Relaxed structures: SrGe2Br6

In SrGe2Br6, a fraction x of the Br atoms was replaced by I. Every composition used one cell of 9 atoms with 6 of these sites, and the atoms and the lattice relaxed.

SrGe2IBr5 (Cm), relaxed in rev-vdW-DF2 (VASP):
{"group": "Cm", "cell": {"a": 17.543, "b": 4.236, "c": 8.162, "beta": 98.94}, "sites": [["Br", "2a", 0.0046, 0.5, 0.2705], ["Br", "2a", 0.1693, 0, 0.5893], ["Br", "2a", 0.3219, 0.5, 0.8844], ["Br", "2a", 0.3327, 0.5, 0.4158], ["Br", "2a", 0.495, 0, 0.74], ["Ge", "2a", 0.1699, 0.5, 0.3484], ["Ge", "2a", 0.3297, 0, 0.6517], ["I", "2a", 0.1828, 0, 0.0964], ["Sr", "2a", 0.4941, 0.5, 0.0036]]}

SrGe2I3Br3 (Cm), relaxed in rev-vdW-DF2 (VASP):
{"group": "Cm", "cell": {"a": 17.932, "b": 4.296, "c": 8.389, "beta": 99.77}, "sites": [["Br", "2a", 0.0052, 0.5, 0.2744], ["Br", "2a", 0.1703, 0, 0.5747], ["Br", "2a", 0.3211, 0.5, 0.8859], ["Ge", "2a", 0.1704, 0.5, 0.3439], ["Ge", "2a", 0.3302, 0, 0.6597], ["I", "2a", 0.176, 0, 0.0947], ["I", "2a", 0.3381, 0.5, 0.4087], ["I", "2a", 0.4998, 0, 0.7362], ["Sr", "2a", 0.4889, 0.5, 0.0218]]}

SrGe2I5Br (Cm), relaxed in rev-vdW-DF2 (VASP):
{"group": "Cm", "cell": {"a": 18.213, "b": 4.361, "c": 8.864, "beta": 101.6}, "sites": [["Br", "2a", 0.3285, 0.5, 0.4353], ["Ge", "2a", 0.1717, 0.5, 0.3444], ["Ge", "2a", 0.3293, 0, 0.6521], ["I", "2a", 0.0006, 0.5, 0.7284], ["I", "2a", 0.1628, 0, 0.5782], ["I", "2a", 0.1849, 0, 0.1117], ["I", "2a", 0.3202, 0.5, 0.8853], ["I", "2a", 0.4993, 0, 0.266], ["Sr", "2a", 0.0027, 0, 0.9986]]}

SrGe2I6 (C2/m), relaxed in rev-vdW-DF2 (VASP):
{"group": "C2/m", "cell": {"a": 18.594, "b": 4.388, "c": 8.799, "beta": 101.3}, "sites": [["Ge", "4i", 0.1701, 0.5, 0.3415], ["I", "4i", 0.002, 0.5, 0.2705], ["I", "4i", 0.166, 0, 0.5798], ["I", "4i", 0.1787, 0, 0.1052], ["Sr", "2a", 0, 0, 0]]}
